Relaxed structures: Pd2ZnIn

One point defect at a time was put into Pd2ZnIn: Zn vacancy; In-on-Pd antisite; In vacancy. The perfect cell has 32 atoms. Its lattice was held, and the atoms relaxed.

Pd2ZnIn (P4/mmm), relaxed in r2SCAN:
{"group": "P4/mmm", "cell": {"a": 3.067, "c": 6.669}, "sites": [["In", "1d", 0.5, 0.5, 0.5], ["Pd", "2g", 0, 0, 0.2274], ["Zn", "1c", 0.5, 0.5, 0]]}

Pd2ZnIn (P4/mmm), relaxed in r2SCAN+SOC:
{"group": "P4/mmm", "cell": {"a": 3.067, "c": 6.665}, "sites": [["In", "1d", 0.5, 0.5, 0.5], ["Pd", "2g", 0, 0, 0.2275], ["Zn", "1c", 0.5, 0.5, 0]]}

A neutral Zn vacancy in Pd2ZnIn (P4/mmm), 32-atom cell, relaxed in r2SCAN:
{"group": "I4/mmm", "cell": {"a": 8.675, "c": 13.338}, "sites": [["In", "4d", 0, 0.5, 0.25], ["In", "4e", 0, 0, 0.2452], ["In", "8f", 0.25, 0.25, 0.25], ["Pd", "16n", 0, 0.2484, 0.3865], ["Pd", "16n", 0, 0.2512, 0.1137], ["Zn", "2b", 0, 0, 0.5], ["Zn", "4c", 0, 0.5, 0], ["Zn", "8h", 0.247, 0.247, 0]]}

A neutral Zn vacancy in Pd2ZnIn (P4/mmm), 32-atom cell, relaxed in PBEsol:
{"group": "I4/mmm", "cell": {"a": 8.576, "c": 13.402}, "sites": [["In", "4d", 0, 0.5, 0.25], ["In", "4e", 0, 0, 0.2459], ["In", "8f", 0.25, 0.25, 0.25], ["Pd", "16n", 0, 0.2487, 0.3867], ["Pd", "16n", 0, 0.2502, 0.1132], ["Zn", "2b", 0, 0, 0.5], ["Zn", "4c", 0, 0.5, 0], ["Zn", "8h", 0.2471, 0.2471, 0]]}

A neutral In-on-Pd antisite in Pd2ZnIn (P4/mmm), 32-atom cell, relaxed in r2SCAN:
{"group": "I4mm", "cell": {"a": 8.675, "c": 13.338}, "sites": [["In", "2a", 0, 0, 0.0994], ["In", "8d", 0, 0.2471, 0.7488], ["In", "8d", 0, 0.2519, 0.2554], ["Pd", "2a", 0, 0, 0.3906], ["Pd", "2a", 0, 0, 0.614], ["Pd", "2a", 0, 0, 0.8907], ["Pd", "4b", 0, 0.5, 0.1182], ["Pd", "4b", 0, 0.5, 0.381], ["Pd", "8c", 0.244, 0.244, 0.1141], ["Pd", "8c", 0.2489, 0.2489, 0.3869], ["Zn", "8d", 0, 0.2511, 0.5029], ["Zn", "8d", 0, 0.2676, 0.9936]]}

A neutral In-on-Pd antisite in Pd2ZnIn (P4/mmm), 32-atom cell, relaxed in PBEsol:
{"group": "I4mm", "cell": {"a": 8.576, "c": 13.402}, "sites": [["In", "2a", 0, 0, 0.0997], ["In", "8d", 0, 0.2466, 0.7488], ["In", "8d", 0, 0.2517, 0.2552], ["Pd", "2a", 0, 0, 0.3906], ["Pd", "2a", 0, 0, 0.6129], ["Pd", "2a", 0, 0, 0.8916], ["Pd", "4b", 0, 0.5, 0.1184], ["Pd", "4b", 0, 0.5, 0.3808], ["Pd", "8c", 0.2444, 0.2444, 0.1137], ["Pd", "8c", 0.2491, 0.2491, 0.3872], ["Zn", "8d", 0, 0.2515, 0.5026], ["Zn", "8d", 0, 0.2676, 0.9941]]}

A neutral In vacancy in Pd2ZnIn (P4/mmm), 32-atom cell, relaxed in r2SCAN:
{"group": "I4/mmm", "cell": {"a": 8.675, "c": 13.338}, "sites": [["In", "2b", 0, 0, 0.5], ["In", "4c", 0, 0.5, 0], ["In", "8h", 0.2346, 0.2346, 0], ["Pd", "16n", 0, 0.2492, 0.3672], ["Pd", "16n", 0, 0.252, 0.1396], ["Zn", "4d", 0, 0.5, 0.25], ["Zn", "4e", 0, 0, 0.2486], ["Zn", "8f", 0.25, 0.25, 0.25]]}

A neutral In vacancy in Pd2ZnIn (P4/mmm), 32-atom cell, relaxed in PBEsol:
{"group": "I4/mmm", "cell": {"a": 8.576, "c": 13.402}, "sites": [["In", "2b", 0, 0, 0.5], ["In", "4c", 0, 0.5, 0], ["In", "8h", 0.2339, 0.2339, 0], ["Pd", "16n", 0, 0.2493, 0.3668], ["Pd", "16n", 0, 0.2518, 0.1397], ["Zn", "4d", 0, 0.5, 0.25], ["Zn", "4e", 0, 0, 0.249], ["Zn", "8f", 0.25, 0.25, 0.25]]}

A neutral In vacancy in Pd2ZnIn (P4/mmm), 32-atom cell, relaxed in r2SCAN+SOC:
{"group": "I4/mmm", "cell": {"a": 8.675, "c": 13.329}, "sites": [["In", "2b", 0, 0, 0.5], ["In", "4c", 0, 0.5, 0], ["In", "8h", 0.2347, 0.2347, 0], ["Pd", "16n", 0, 0.2492, 0.3672], ["Pd", "16n", 0, 0.252, 0.1396], ["Zn", "4d", 0, 0.5, 0.25], ["Zn", "4e", 0, 0, 0.2486], ["Zn", "8f", 0.25, 0.25, 0.25]]}
